Relaxed structures from a DFT study of C on O's site in SnO2 (P42/mnm)

They can include metastable forms and reference structures, such as a clean host or a free molecule. Learned potentials proposed many of the starting structures, and made any amorphous part.

A periodic cell (CO95Sn48, charge +1, atomic moments summing to 0.6 μB), relaxed in r2SCAN:
144
Lattice="-9.5187 -9.5187 0 9.5187 -9.5187 0 0 -9.5187 9.6027" pbc="T T T"
Sn 0.013 -14.301 0.012
Sn -4.709 -9.514 0.025
O 1.461 -8.052 0.003
O -6.278 -6.301 0.006
Sn -4.778 -4.787 0.002
Sn 0.012 -4.729 0.003
O 1.418 -3.194 0.042
C -8.057 -8.966 0.779
Sn -2.411 -16.655 1.612
O 0.93 -15.253 1.592
O -3.828 -15.187 1.582
O -5.667 -13.362 1.601
O -0.914 -13.386 1.605
O 3.825 -13.383 1.593
Sn -7.039 -11.877 1.606
Sn -2.348 -11.917 1.594
Sn 2.38 -11.911 1.595
Sn 7.104 -11.922 1.608
O -3.788 -10.466 1.604
O 0.935 -10.448 1.582
O 5.693 -10.438 1.599
O -0.916 -8.586 1.579
O 3.844 -8.589 1.593
Sn -2.36 -7.122 1.598
Sn 2.392 -7.124 1.587
O -3.845 -5.694 1.594
O 0.952 -5.643 1.597
O -0.938 -3.826 1.593
O -1.07 -18.206 1.65
Sn 2.383 -16.739 1.683
O -8.192 -10.057 1.7
O -5.533 -8.562 1.656
O -1.389 -20.523 3.175
O -3.345 -17.555 3.221
O -1.444 -15.76 3.208
O -6.197 -15.729 3.183
O 3.31 -15.745 3.219
Sn -4.74 -14.276 3.2
Sn 0.021 -14.313 3.207
Sn 4.759 -14.289 3.201
O -3.289 -12.825 3.196
O 1.46 -12.838 3.19
O 6.212 -12.82 3.214
O -8.097 -12.717 3.159
O -6.118 -11.01 3.226
O -1.435 -10.977 3.189
O 3.317 -10.987 3.188
Sn -4.686 -9.528 3.226
Sn 0.002 -9.513 3.164
Sn 4.754 -9.519 3.2
O -3.25 -8.059 3.208
O 1.458 -8.059 3.169
O -1.44 -6.183 3.192
Sn 0.013 -4.725 3.191
Sn -0.044 -18.964 3.26
O 1.37 -17.501 3.358
O 0.949 -10.436 4.746
O -0.903 -22.861 4.802
Sn -2.352 -21.407 4.801
Sn 2.388 -21.397 4.799
O -3.811 -19.954 4.793
O 0.93 -19.94 4.805
O 3.843 -18.123 4.804
Sn -2.398 -16.648 4.817
Sn 7.155 -16.631 4.792
O -8.57 -15.184 4.784
O -3.82 -15.181 4.798
O 0.953 -15.174 4.831
O 5.686 -15.184 4.804
O -5.693 -13.353 4.786
O -0.919 -13.364 4.792
O 3.831 -13.349 4.79
Sn -2.354 -11.902 4.787
Sn 2.383 -11.904 4.789
O -3.792 -10.436 4.827
O -0.899 -8.572 4.77
O 3.827 -8.605 4.805
Sn 2.379 -7.147 4.751
O -0.983 -18.128 4.859
Sn 2.407 -16.64 4.855
O -6.174 -15.709 6.314
Sn 0.022 -9.534 6.323
Sn 0.018 -23.804 6.397
O 1.47 -22.353 6.4
O -1.428 -20.502 6.408
O 3.321 -20.502 6.409
Sn -4.747 -19.05 6.401
Sn 0.017 -19.033 6.422
Sn 4.767 -19.026 6.406
O -3.333 -17.56 6.42
O 1.46 -17.57 6.437
O 6.185 -17.536 6.379
O -1.458 -15.717 6.408
O 3.325 -15.716 6.431
O 8.059 -15.698 6.389
Sn 0.007 -14.264 6.405
Sn -4.742 -14.249 6.384
Sn 4.75 -14.237 6.396
O -3.303 -12.824 6.385
O 1.456 -12.805 6.397
O 6.224 -12.806 6.4
O -1.451 -10.984 6.389
O 3.303 -10.962 6.393
O 1.482 -8.045 6.402
O 8.512 -18.058 7.833
Sn -7.011 -16.582 7.891
O 0.853 -10.446 7.929
O 0.931 -24.814 8.022
O -0.901 -22.905 8.008
O 3.808 -22.916 8.001
Sn -2.358 -21.42 7.998
Sn 2.386 -21.421 8.003
O 0.94 -19.966 8.008
O 5.702 -19.956 8.002
O -3.815 -19.946 8.005
O -5.719 -18.134 8.028
O -0.918 -18.109 8.007
O 3.842 -18.107 8.008
Sn -2.364 -16.644 8.005
Sn 2.385 -16.643 8.018
Sn 7.083 -16.596 7.975
O -3.871 -15.223 7.999
O 0.946 -15.164 8.017
O 5.674 -15.153 7.998
O -0.926 -13.345 8.002
O 3.811 -13.322 8.004
Sn -2.4 -11.925 7.98
Sn 2.349 -11.852 7.998
Sn 9.222 -18.961 9.433
O -1.414 -25.318 9.598
Sn -4.765 -23.766 9.592
O 1.467 -22.367 9.595
O -3.285 -22.344 9.592
O -6.163 -20.49 9.59
O -1.427 -20.508 9.594
O 3.32 -20.512 9.601
Sn 0.012 -19.035 9.595
Sn 4.757 -19.039 9.599
O -3.282 -17.567 9.597
O 6.238 -17.597 9.581
O -1.446 -15.708 9.601
O 3.319 -15.717 9.601
O -3.326 -12.834 9.592
O -1.469 -11.022 9.599

A periodic cell (CO95Sn48, charge +6), relaxed in r2SCAN:
144
Lattice="-9.5187 -9.5187 0 9.5187 -9.5187 0 0 -9.5187 9.6027" pbc="T T T"
O -1.474 -15.697 0.002
Sn 4.776 -14.245 0.005
O 1.442 -12.87 0.001
O -3.311 -12.772 0
O 3.283 -10.992 0.001
O -1.769 -10.79 0.002
Sn 0.02 -9.468 0.001
Sn 4.768 -9.542 0.018
O -7.521 -8.481 0.002
O 6.275 -8.105 0.006
O 1.452 -8.042 -0.001
O -3.427 -7.933 0.023
O -6.228 -6.288 0.024
O 3.304 -6.187 0.001
Sn 0.033 -4.755 0.001
Sn 4.772 -4.778 0.001
O -3.276 -3.342 0.002
O 1.576 -3.226 0.002
O -1.439 -1.545 0.004
Sn -0.067 -0.141 0.006
O -6.062 -10.257 0.087
O -0.761 -18.044 1.553
Sn -2.365 -16.661 1.594
O -3.819 -15.174 1.605
O 0.824 -15.242 1.577
O -0.887 -13.353 1.606
O 3.778 -13.432 1.605
O -5.612 -13.241 1.583
Sn 2.355 -11.915 1.581
Sn 7.145 -11.937 1.602
O -8.553 -10.48 1.581
O 0.831 -10.497 1.569
O 5.692 -10.488 1.584
O -1.011 -8.62 1.583
O 3.846 -8.593 1.583
Sn -2.339 -7.053 1.631
Sn 2.399 -7.139 1.587
O -3.852 -5.695 1.596
O 0.959 -5.66 1.592
O -0.87 -3.836 1.599
Sn 2.356 -16.417 1.694
Sn -7.166 -11.954 1.704
Sn -2.367 -12.049 1.705
O -3.903 -10.557 1.758
O 1.644 -17.671 3.108
Sn 4.769 -9.544 3.146
O -1.421 -20.483 3.158
Sn 0.033 -19.041 3.195
O -3.274 -17.624 3.172
O 3.411 -15.8 3.24
O -6.217 -15.726 3.181
O -1.461 -15.744 3.198
Sn -4.759 -14.295 3.215
Sn -0.022 -14.298 3.239
Sn 4.8 -14.254 3.213
O 1.446 -12.868 3.172
O 6.258 -12.852 3.188
O -1.477 -10.985 3.217
O 3.29 -10.982 3.155
O -6.232 -10.887 3.201
Sn -0.014 -9.528 3.193
O -3.371 -8.089 3.153
O 1.442 -8.08 3.159
O -1.449 -6.231 3.238
Sn 0.025 -4.785 3.203
O -3.287 -12.861 3.29
O -8.035 -12.842 3.267
Sn -4.646 -9.641 3.412
Sn 2.383 -11.906 4.733
O 5.702 -10.492 4.726
Sn 2.384 -7.176 4.742
O -0.892 -22.877 4.777
O 0.942 -19.942 4.807
O -0.898 -18.101 4.786
Sn -2.409 -16.693 4.785
Sn 2.409 -16.718 4.843
Sn 7.133 -16.683 4.827
O 0.94 -15.287 4.769
O -3.837 -15.227 4.805
O 5.681 -15.247 4.792
O -0.893 -13.387 4.828
O 3.843 -13.359 4.796
O -5.657 -13.313 4.797
Sn 7.191 -11.905 4.751
O 0.938 -10.438 4.794
O -0.92 -8.604 4.806
O 3.84 -8.625 4.767
O 0.941 -5.722 4.802
Sn 2.382 -21.407 4.859
O 3.88 -18.151 4.865
Sn -2.295 -11.921 4.867
O -3.772 -10.509 4.947
Sn -4.731 -19.12 6.27
O -6.137 -15.735 6.309
O 1.454 -12.887 6.296
O 6.241 -12.892 6.314
Sn -0.006 -23.814 6.356
O 1.453 -22.373 6.422
O -1.467 -20.509 6.388
Sn -0.021 -19.042 6.41
O 1.452 -17.605 6.434
O 6.255 -17.619 6.439
O -1.462 -15.761 6.372
O 3.309 -15.745 6.411
O 8.076 -15.747 6.414
Sn 0.02 -14.353 6.392
Sn 4.769 -14.314 6.384
Sn -4.724 -14.24 6.383
O -3.243 -12.86 6.427
O 3.27 -10.958 6.397
Sn 0.047 -9.505 6.403
O 1.534 -8.056 6.432
O 3.297 -20.494 6.45
Sn 4.781 -19.06 6.502
O -3.37 -17.613 6.453
O -1.383 -10.979 6.462
O -3.887 -20.129 7.833
Sn -2.362 -21.578 7.893
Sn -7.111 -16.41 7.872
Sn 2.314 -12.041 7.865
O 0.862 -24.748 8.028
O 3.776 -22.952 8.005
O -0.878 -22.874 7.989
Sn 2.354 -21.432 8.021
O 0.833 -20.01 8.033
O -1.022 -18.14 8.025
O 3.852 -18.11 8.045
Sn 2.402 -16.661 8.015
Sn 7.162 -16.665 8.018
Sn -2.366 -16.579 7.978
O -3.885 -15.229 8.008
O 0.972 -15.179 8.011
O 5.704 -15.183 8.003
O -0.854 -13.359 7.998
O 3.895 -13.28 8.009
Sn -2.362 -11.939 8.01
O 1.046 -10.44 8.036
O 5.702 -20.007 8.05
O 8.746 -18.069 8.058
O -5.858 -18.172 8.154
C -6.491 -18.705 9.149
Sn -0.039 -23.778 9.597
Sn -3.638 -19.361 9.583
O -1.446 -15.724 9.597

A periodic cell (CO95Sn48, charge +5, atomic moments summing to 0.7 μB), relaxed in r2SCAN:
144
Lattice="-9.5187 -9.5187 0 9.5187 -9.5187 0 0 -9.5187 9.6027" pbc="T T T"
O -1.452 -15.726 0.006
Sn 0.028 -14.327 0.018
O 1.464 -12.886 -0.001
O -3.301 -12.794 0.002
O -1.75 -10.811 0.007
Sn 0.016 -9.476 0.003
Sn 4.761 -9.547 0.003
O 6.261 -8.103 0.001
O 1.445 -8.044 0.003
O -3.406 -7.945 0.017
O 3.303 -6.192 0.005
Sn 0.027 -4.761 0
Sn 4.774 -4.786 0.003
O 1.567 -3.241 0.004
O -1.468 -1.54 0
O -0.79 -18.08 1.547
Sn -2.36 -16.678 1.593
O 0.932 -15.308 1.589
O -3.815 -15.186 1.603
O -0.857 -13.398 1.604
O 3.815 -13.4 1.606
O -5.624 -13.258 1.579
Sn 2.364 -11.924 1.582
Sn 7.134 -11.947 1.598
O -8.536 -10.458 1.573
O 0.838 -10.505 1.567
O 5.688 -10.492 1.579
O -1.005 -8.619 1.583
O 3.845 -8.598 1.579
Sn -2.344 -7.053 1.632
Sn 2.397 -7.145 1.59
O -3.879 -5.715 1.604
O 0.959 -5.666 1.591
O -0.872 -3.84 1.597
Sn 2.497 -16.558 1.731
Sn -2.34 -12.074 1.692
Sn -7.176 -11.96 1.698
O -3.908 -10.586 1.749
Sn 4.765 -9.549 3.143
O -1.42 -20.499 3.154
Sn 0.024 -19.042 3.204
O -3.28 -17.63 3.172
O 1.542 -17.64 3.217
O -1.443 -15.772 3.195
O -6.214 -15.738 3.182
Sn -4.76 -14.302 3.208
Sn 0.029 -14.348 3.228
Sn 4.785 -14.255 3.224
O 1.462 -12.878 3.175
O 6.264 -12.866 3.192
O -1.467 -10.997 3.197
O 3.286 -10.979 3.16
O -6.254 -10.905 3.196
Sn -0.016 -9.535 3.188
O -3.342 -8.081 3.159
O 1.445 -8.089 3.158
O -1.446 -6.226 3.236
Sn 0.026 -4.793 3.204
O 3.34 -15.707 3.322
O -8.044 -12.851 3.261
O -3.284 -12.879 3.268
Sn -4.718 -9.573 3.341
Sn 2.382 -11.909 4.739
O 5.706 -10.505 4.723
Sn 2.383 -7.19 4.744
O -0.887 -22.887 4.782
O 0.921 -19.971 4.816
O -0.936 -18.135 4.804
Sn -2.407 -16.697 4.785
O 0.917 -15.28 4.816
O -3.834 -15.233 4.796
O 5.685 -15.247 4.798
O -0.9 -13.386 4.795
O -5.661 -13.323 4.788
O 3.87 -13.324 4.818
Sn -2.318 -11.914 4.837
Sn 7.198 -11.916 4.755
O 0.932 -10.449 4.787
O -0.916 -8.607 4.803
O 3.848 -8.636 4.768
Sn -2.386 -7.168 4.824
O 0.941 -5.733 4.803
Sn 2.378 -21.415 4.854
O 3.861 -18.128 4.866
Sn 2.381 -16.703 4.874
O -3.808 -10.489 4.873
Sn -4.72 -19.133 6.275
O -6.136 -15.745 6.299
O 1.457 -12.892 6.299
O 6.26 -12.91 6.324
Sn -0.002 -23.823 6.364
O 1.458 -22.385 6.422
O -1.457 -20.533 6.396
O 3.29 -20.494 6.439
Sn -0.024 -19.056 6.415
O -3.369 -17.617 6.449
O 6.257 -17.627 6.436
O -1.469 -15.761 6.374
O 8.074 -15.752 6.412
O 3.305 -15.737 6.434
Sn -4.726 -14.25 6.375
Sn -0.01 -14.327 6.39
Sn 4.773 -14.318 6.389
O -3.256 -12.855 6.406
O -1.419 -10.976 6.437
O 3.266 -10.957 6.406
Sn 0.038 -9.522 6.397
O 1.546 -8.085 6.425
Sn 4.777 -19.063 6.468
O 1.437 -17.609 6.459
O -3.857 -20.147 7.826
Sn -2.337 -21.604 7.906
Sn -7.097 -16.435 7.87
Sn 2.315 -12.049 7.873
O 0.866 -24.778 8.006
O -0.853 -22.904 8.023
O 3.797 -22.933 7.988
Sn 2.361 -21.435 8.016
O 0.833 -20.021 8.038
O 5.694 -20.008 8.029
O -1.025 -18.152 8.027
O 3.849 -18.113 8.028
Sn 2.395 -16.662 8.022
Sn 7.166 -16.674 8.017
Sn -2.366 -16.588 7.978
O -3.868 -15.221 7.997
O 0.96 -15.174 8.008
O 5.711 -15.189 8.008
O -0.874 -13.357 8.002
O 3.899 -13.286 8.014
Sn -2.377 -11.941 7.999
O 0.96 -10.525 8.002
O -5.784 -18.191 8.115
O 8.738 -18.081 8.05
C -6.5 -18.758 9.036
O -7.553 -18.06 9.406
Sn 4.759 -23.781 9.601
O 3.28 -20.51 9.6
O -6.12 -19.851 9.573
Sn -3.634 -19.374 9.588
O -6.229 -15.783 9.579
O -1.449 -15.725 9.599
O -3.283 -12.875 9.598
Sn -0.067 -9.673 9.598

A periodic cell (CO47Sn24, charge +6), relaxed in HSE06:
72
Lattice="9.5187 0 0 0 9.5187 0 0 0 9.6027" pbc="T T T"
O 1.948 1.027 0.046
O 6.176 1.613 0.048
O 8.045 3.394 0.019
Sn 4.774 4.805 0.029
Sn 9.509 4.822 0.016
O 6.262 6.241 0.026
O 1.541 6.277 0.024
O 7.762 8.236 0.039
O 3.238 8.65 0.025
Sn 5.96 9.248 0.014
Sn 9.451 9.431 0.031
O 3.262 3.259 0.052
O 8.646 0.99 1.568
O 0.832 3.847 1.595
O 5.664 3.889 1.624
O 8.688 5.729 1.629
O 3.844 5.759 1.604
O 0.831 8.523 1.601
Sn 7.191 2.515 1.655
Sn 2.33 2.633 1.703
Sn 7.153 6.974 1.723
Sn 2.316 7.114 1.698
O 5.577 8.475 1.72
O 1.602 1.392 3.1
O 6.163 1.425 3.143
Sn 9.502 0.015 3.216
O 3.372 3.274 3.232
Sn 4.773 4.794 3.248
O 8.017 8.096 3.201
O 3.261 8.175 3.176
O 8.043 3.321 3.267
Sn 9.515 4.755 3.268
O 1.481 6.185 3.254
O 6.254 6.183 3.295
Sn 4.873 9.4 3.368
O 8.59 0.948 4.817
Sn 2.402 2.312 4.808
Sn 7.078 2.353 4.832
O 0.941 3.754 4.792
O 5.647 3.796 4.818
O 3.86 5.747 4.816
O 8.656 5.691 4.828
Sn 7.24 7.135 4.844
Sn 2.373 7.175 4.814
O 0.919 8.64 4.819
O 3.884 0.879 4.853
O 5.722 8.516 4.904
Sn 9.513 0.034 6.431
O 3.36 3.306 6.362
O 8.05 3.308 6.396
Sn 0.013 4.705 6.37
Sn 4.779 4.789 6.391
O 6.288 6.137 6.371
O 1.462 6.151 6.352
Sn 4.78 9.45 6.421
O 6.169 1.427 6.527
O 1.515 1.469 6.481
O 3.247 8.105 6.467
O 8.08 8.068 6.468
Sn 2.405 2.614 7.92
Sn 2.288 7.031 7.918
Sn 7.177 6.962 7.933
O 5.639 8.418 7.929
Sn 7.176 2.505 8.005
O 5.642 3.868 8.036
O 3.83 5.711 8.038
O 8.714 5.719 8.008
O 8.623 0.963 8.096
O 0.889 3.845 8.06
O 0.908 8.573 8.06
O 3.625 0.833 8.25
C 2.933 0.27 9.18

A periodic cell (CO47Sn24, charge +5, net moment 1 μB), relaxed in HSE06:
72
Lattice="9.5187 0 0 0 9.5187 0 0 0 9.6027" pbc="T T T"
O 6.204 1.595 0.041
O 3.276 3.281 0.03
O 8.06 3.381 0.029
Sn 0.031 4.779 0.04
Sn 4.771 4.796 0.031
O 6.258 6.236 0.024
O 1.55 6.269 0.027
O 7.742 8.243 0.03
Sn 5.882 9.232 0.021
Sn 9.436 9.428 0.03
O 8.647 0.983 1.574
O 0.92 3.807 1.605
O 5.651 3.874 1.63
O 8.704 5.705 1.625
O 3.853 5.766 1.605
O 0.844 8.532 1.594
Sn 2.449 2.536 1.74
Sn 7.193 2.507 1.659
Sn 7.17 6.971 1.716
Sn 2.304 7.097 1.708
O 5.602 8.444 1.742
Sn 9.505 0.018 3.226
O 1.539 1.413 3.182
O 6.194 1.454 3.155
O 8.053 8.076 3.19
O 3.229 8.159 3.179
O 3.336 3.345 3.307
O 8.063 3.321 3.264
Sn 0.024 4.728 3.265
Sn 4.771 4.802 3.258
O 1.474 6.173 3.266
O 6.273 6.16 3.284
Sn 4.769 9.508 3.289
O 8.582 0.94 4.831
Sn 2.373 2.335 4.844
Sn 7.088 2.357 4.835
O 0.92 3.769 4.833
O 5.662 3.808 4.827
O 8.639 5.696 4.818
O 3.874 5.767 4.83
Sn 2.375 7.176 4.817
Sn 7.215 7.158 4.821
O 0.915 8.63 4.833
O 5.694 8.554 4.805
O 3.854 0.912 4.875
Sn 9.509 0.026 6.433
O 3.353 3.327 6.382
O 8.045 3.315 6.405
Sn 9.507 4.735 6.38
Sn 4.784 4.792 6.396
O 1.459 6.158 6.356
O 6.278 6.16 6.366
Sn 4.803 9.44 6.369
O 6.177 1.43 6.521
O 1.504 1.467 6.506
O 3.252 8.109 6.468
O 8.062 8.072 6.454
Sn 2.402 2.612 7.937
Sn 2.293 7.032 7.92
Sn 7.182 6.968 7.936
O 5.65 8.425 7.9
Sn 7.179 2.493 8.011
O 0.887 3.852 8.05
O 5.661 3.875 8.034
O 3.844 5.726 8.041
O 8.711 5.713 8.04
O 8.632 0.966 8.089
O 0.869 8.53 8.052
O 3.655 0.832 8.237
C 2.93 0.261 9.127
O 1.92 0.995 9.545
O 3.236 8.645 9.585

A periodic cell (CO47Sn24, charge +4), relaxed in HSE06:
72
Lattice="9.5187 0 0 0 9.5187 0 0 0 9.6027" pbc="T T T"
O 6.319 1.433 0.019
O 8.112 3.335 0.007
O 6.289 6.165 0.031
O 7.98 7.955 0.034
O 3.262 8.186 0.005
Sn 4.919 9.464 0.024
Sn 9.502 4.831 0.067
Sn 9.237 9.413 0.096
O 3.846 1.015 1.54
O 8.631 0.996 1.641
Sn 7.132 2.435 1.627
O 0.965 3.774 1.556
O 5.554 3.772 1.578
O 3.82 5.668 1.577
Sn 2.391 7.176 1.609
O 0.901 8.644 1.571
Sn 2.345 2.331 1.738
O 8.636 5.687 1.657
Sn 7.085 7.065 1.672
O 5.663 8.578 1.661
Sn 4.744 0.058 3.233
O 6.21 1.485 3.21
O 8.053 3.346 3.221
Sn 0.048 4.75 3.221
Sn 4.697 4.74 3.227
O 1.504 6.206 3.199
O 6.197 6.154 3.245
O 3.271 8.137 3.21
O 8.029 8.063 3.187
Sn 9.494 9.484 3.226
O 1.447 1.399 3.269
O 3.229 3.291 3.285
O 8.59 0.947 4.796
Sn 7.13 2.403 4.819
O 8.634 5.723 4.765
Sn 2.383 7.169 4.816
Sn 7.152 7.157 4.787
O 0.877 8.573 4.821
O 5.68 8.6 4.795
O 3.867 1.018 4.893
Sn 2.3 2.304 4.891
O 0.943 3.813 4.854
O 5.584 3.78 4.855
O 3.825 5.681 4.851
Sn 9.485 4.834 6.345
O 6.287 1.441 6.44
O 8.108 3.323 6.427
Sn 4.845 4.843 6.417
O 1.469 6.236 6.445
O 6.318 6.19 6.378
O 8.078 8.029 6.441
O 3.275 8.138 6.419
Sn 4.844 9.491 6.411
Sn 9.424 9.509 6.366
O 1.468 1.367 6.501
O 3.052 3.595 6.824
O 3.97 0.889 8.046
Sn 7.157 2.421 8.018
C 2.465 3.736 7.957
O 1.178 3.887 7.982
O 5.687 3.858 8.011
O 8.669 5.645 8.016
O 3.986 5.839 8.008
Sn 2.44 7.148 8.009
Sn 7.142 7.068 8.001
O 5.734 8.534 8.008
O 8.659 0.946 8.058
O 1.013 8.745 8.087
Sn 2.053 1.063 8.441
O 3.065 3.593 9.081
Sn 4.818 4.826 9.598
O 1.483 6.23 9.591

A periodic cell (CO47Sn24, charge +2), relaxed in HSE06:
72
Lattice="9.5187 0 0 0 9.5187 0 0 0 9.6027" pbc="T T T"
O 6.322 1.428 0.025
O 6.297 6.165 0.014
O 8.006 7.999 0.025
O 3.246 8.167 0.001
Sn 9.487 4.845 0.094
Sn 9.313 9.441 0.057
Sn 4.912 9.453 0.083
O 4.011 0.857 1.645
O 8.637 0.988 1.624
Sn 7.135 2.42 1.633
O 5.563 3.777 1.573
O 0.852 3.916 1.625
O 3.821 5.66 1.576
Sn 2.387 7.167 1.617
O 0.899 8.614 1.586
Sn 2.408 2.367 1.697
O 8.589 5.749 1.654
Sn 7.107 7.08 1.669
O 5.708 8.491 1.666
O 6.257 1.456 3.232
O 8.007 3.366 3.228
Sn 4.701 4.729 3.237
Sn 0.015 4.775 3.223
O 1.493 6.224 3.215
O 3.3 8.082 3.227
O 8.038 8.087 3.209
Sn 0.002 9.513 3.22
Sn 4.786 0.005 3.26
O 1.458 1.403 3.313
O 6.201 6.148 3.251
O 3.249 3.311 3.387
O 8.587 0.941 4.805
Sn 7.134 2.395 4.826
O 0.892 3.815 4.85
O 8.618 5.735 4.777
Sn 2.387 7.161 4.816
Sn 7.148 7.159 4.788
O 0.876 8.554 4.812
O 5.681 8.582 4.84
O 3.877 0.988 4.907
Sn 2.294 2.306 4.897
O 5.613 3.793 4.869
O 3.861 5.712 4.857
Sn 9.474 4.83 6.345
O 6.253 1.456 6.443
O 8.085 3.329 6.435
Sn 4.856 4.853 6.416
O 1.485 6.207 6.423
O 6.335 6.187 6.397
O 8.062 8.03 6.425
O 3.276 8.133 6.424
Sn 4.816 9.509 6.439
Sn 9.441 9.492 6.359
O 1.474 1.351 6.494
O 3.041 3.616 6.698
C 2.449 3.771 7.838
O 1.153 3.892 7.894
O 8.583 0.902 8.005
Sn 7.149 2.403 8.021
O 5.675 3.85 8.012
O 8.671 5.656 8.023
O 4.013 5.878 7.991
Sn 2.416 7.14 8.002
Sn 7.153 7.1 8.009
O 5.72 8.549 8.03
O 0.948 8.614 7.988
O 3.953 0.899 8.091
Sn 2.027 1.067 8.479
O 3.057 3.699 8.939
O 8.098 3.333 9.601
Sn 4.811 4.833 9.591
O 1.488 6.223 9.59

A periodic cell (CO47Sn24, charge +1, net moment 1 μB), relaxed in HSE06:
72
Lattice="9.5187 0 0 0 9.5187 0 0 0 9.6027" pbc="T T T"
Sn 4.79 -0.001 0.011
Sn 0.01 4.763 0.006
O 1.415 6.303 0.028
C 1.443 0.55 0.765
O 8.433 0.832 1.624
O 3.971 0.944 1.639
Sn 7.106 2.4 1.603
O 0.944 3.833 1.582
O 5.667 3.851 1.568
O 3.821 5.635 1.585
O 8.568 5.648 1.586
Sn 2.47 7.142 1.594
Sn 7.116 7.095 1.595
O 5.723 8.581 1.594
Sn 2.369 2.302 1.655
O 1.323 8.986 1.684
O 1.411 6.311 3.142
Sn 9.453 0.084 3.221
O 6.2 1.503 3.223
O 3.312 3.275 3.19
O 8.077 3.294 3.192
Sn 4.756 4.749 3.193
Sn 0.015 4.756 3.186
O 6.203 6.225 3.202
O 3.393 8.007 3.208
O 8.136 8.021 3.154
Sn 4.811 9.508 3.216
O 1.345 1.553 3.323
O 0.937 8.633 4.747
O 3.814 0.891 4.8
O 8.534 0.915 4.825
Sn 2.388 2.387 4.8
Sn 7.118 2.414 4.801
O 0.965 3.893 4.806
O 5.688 3.888 4.793
O 3.797 5.674 4.768
O 8.599 5.673 4.781
Sn 7.172 7.143 4.777
Sn 2.374 7.154 4.784
O 5.737 8.619 4.81
O 3.358 3.332 6.335
Sn 0.018 9.506 6.342
Sn 4.763 0 6.397
O 1.469 1.492 6.439
O 6.137 1.532 6.393
O 8.042 3.342 6.389
Sn 0.005 4.765 6.391
Sn 4.751 4.832 6.372
O 1.446 6.229 6.388
O 6.204 6.239 6.377
O 8.077 8.031 6.386
O 3.308 8.058 6.394
O 8.493 0.969 7.839
Sn 2.504 2.471 7.895
O 0.845 8.585 7.927
O 3.789 0.907 8.026
Sn 7.082 2.453 7.973
O 0.942 3.786 8.027
O 5.627 3.872 7.989
O 3.766 5.661 7.997
O 8.599 5.65 8.001
Sn 7.125 7.109 7.968
Sn 2.337 7.18 7.988
O 5.706 8.621 7.995
Sn 9.204 0.069 9.424
O 6.236 1.462 9.57
O 3.24 3.224 9.598
O 8.098 3.253 9.59
Sn 4.722 4.765 9.585
O 6.193 6.212 9.574
O 3.348 8.039 9.581
O 8.062 7.991 9.585

A periodic cell (CO47Sn24), relaxed in HSE06:
72
Lattice="9.5187 0 0 0 9.5187 0 0 0 9.6027" pbc="T T T"
O 8.083 3.282 -0.001
Sn 9.506 4.785 -0.001
O 8.016 8.023 -0.001
O 3.853 0.92 1.589
O 8.55 0.894 1.618
Sn 2.42 2.425 1.641
Sn 7.133 2.379 1.604
O 0.911 3.852 1.591
O 5.696 3.851 1.607
O 3.855 5.706 1.606
O 8.585 5.683 1.604
Sn 2.376 7.137 1.605
Sn 7.12 7.122 1.615
O 0.89 8.551 1.618
O 5.674 8.581 1.604
Sn 0 0.001 3.201
O 1.458 1.458 3.223
O 6.2 1.465 3.202
O 3.31 3.319 3.221
O 8.062 3.298 3.202
Sn 4.767 4.77 3.205
Sn 9.514 4.76 3.203
O 1.467 6.199 3.203
O 6.22 6.216 3.214
O 3.291 8.07 3.203
O 8.052 8.058 3.198
Sn 4.755 9.517 3.202
O 3.841 0.927 4.8
O 8.584 0.913 4.799
Sn 2.37 2.373 4.8
Sn 7.133 2.375 4.8
O 0.919 3.838 4.8
O 5.683 3.84 4.8
O 3.844 5.692 4.8
O 8.599 5.684 4.801
Sn 2.373 7.136 4.8
Sn 7.149 7.15 4.8
O 0.906 8.582 4.8
O 5.677 8.595 4.799
Sn 0 0.003 6.399
O 1.46 1.457 6.377
O 6.202 1.464 6.397
O 3.31 3.319 6.379
O 8.062 3.298 6.397
Sn 4.768 4.771 6.396
Sn 9.516 4.757 6.399
O 1.47 6.196 6.398
O 6.22 6.216 6.386
O 3.29 8.07 6.397
O 8.051 8.06 6.402
Sn 4.758 9.516 6.397
O 3.857 0.92 8.008
O 8.552 0.896 7.982
Sn 2.424 2.423 7.959
Sn 7.133 2.379 7.995
O 0.91 3.846 8.012
O 5.695 3.85 7.994
O 3.855 5.705 7.994
O 8.586 5.682 7.996
Sn 2.376 7.136 7.995
Sn 7.122 7.123 7.985
O 0.885 8.546 7.981
O 5.675 8.581 7.996
C 1.429 1.425 9.6
O 6.221 1.458 9.601
O 3.339 3.35 9.601
Sn 4.769 4.772 9.601
O 1.461 6.218 9.602
O 6.217 6.211 9.601
O 3.271 8.096 9.601
Sn 9.428 9.43 9.601
Sn 4.783 9.508 9.601
